Trigonal LiVOS from first principles

The starting structure is that of LiVO2 (R-3m), with 1/2 of the O replaced by S in one ordered arrangement.

PBEsol: plane-wave DFT (Quantum ESPRESSO), gave the structure

Computing times, on virtual CPUs of a shared server
Method | k-points | One run
PBEsol (Quantum ESPRESSO) | 15×15×15 | 95 s on 2 CPUs
One run is the wall time to compute the 4-atom cell from scratch, at fixed geometry with those k-points, plus any analysis of its bands, orbitals and charges, which differs between methods.

The density of states is a broadened average over interpolated bands, and can be 20% or more from the value at the Fermi level itself. The formation energy's elemental references include the S8 molecule. The Fermi velocity is from interpolated bands, which at times puts it 10 to 20% too low.

The crystal is trigonal (R3m). Its primitive cell in extended XYZ format, in Å:
4
Lattice="1.4766 2.5575 0 -1.4766 2.5575 0 0 -1.705 5.8272" pbc="T T T"
Li 0 0 0.423
O 0 3.41 1.466
S 0 0 4.195
V 0 1.705 2.657

Method | Formation energy (eV/atom) | Volume per atom (Å³) | Density of states at E_F (states/eV per atom) | Mean Fermi velocity (10⁵ m/s)
PBEsol | −1.640 | 11.00 | 0.32 | 2.6

It has no band gap in PBEsol, and the states at the Fermi level are mainly V d. The machine-learned potential MACE-MPA-0 has no result, as it relaxes the parent to another structure.